Tetragonal InAl4P2As3 from first principles

The starting structure is that of AlAs (F-43m), with 2/5 of the As replaced by P and 1/5 of the Al replaced by In in one ordered arrangement.

Structure relaxed by r2SCAN in our DFT code. Relaxed separately: the hybrid HSE06 (our DFT code) and PBEsol (our DFT code).

Computing times, on virtual CPUs of a shared AMD EPYC server
Method | k-points | One run
r2SCAN (our DFT code) | 8×8×8 | 1.7 min on 1 CPU
r2SCAN (VASP) | 8×8×8 | not given
PBEsol (our DFT code) | 8×8×8 | 64 s on 1 CPU
r2SCAN+SOC (our DFT code) | 8×8×8 | 1.7 min on 2 CPUs
HSE06 (our DFT code) | 8×8×8 | 53 s on 16 CPUs
r2SCANh+SOC (our DFT code) | 4×4×4 | 3.2 min on 8 CPUs
One run is the wall time to compute the 10-atom cell from scratch, at fixed geometry with those k-points, plus any analysis of its bands, orbitals and charges, which differs between methods. Semilocal runs correct the energies, forces and stresses of r2SCANh+SOC (our DFT code) for a coarse k-mesh, and a single run's time leaves them out.

The formation energy's elemental references include orthorhombic P. The hardness isn't simulated, but is estimated as 0.151 times the shear modulus, by Teter's empirical rule. In tests on known covalent crystals, that was typically within 20% of the measured hardness, and at times 50% off. It leaves out the hardening of real samples by alloying, dopants and other defects.

Tetragonal, I-4m2 (No. 119), with a = 4.012 Å, c = 28.446 Å
Al 4e (0, 0, 0.2002), 4e (0, 0, 0.3930)
P 4f (1/2, 0, 0.1536)
As 2c (0, 1/2, 1/4), 4f (0, 1/2, 0.0579)
In 2a (0, 0, 0)

Al has 2 As at 2.44 to 2.46 and 2 P at 2.40 to 2.41 Å; In has 4 As at 2.60 Å.

At 0 K, PBEsol finds no imaginary vibration at the zone centre.

Property | r2SCAN | HSE06 | PBEsol
Band gap (eV) | 1.65 | 1.94 | 1.20
Formation energy (eV/atom) | −0.608 | −0.593 | −0.425
Volume per atom (Å³) | 22.90 | 22.90 | 22.78
Bulk modulus (GPa) | 77 | 78 | 74
Vickers hardness estimate (GPa) | 6.5 | 6.5 | 5.8
Harmonic-mean hole mass (m_e) | 0.30 | 0.29 | 0.26

In r2SCAN the gap is nearly direct; the valence edge is mainly As p.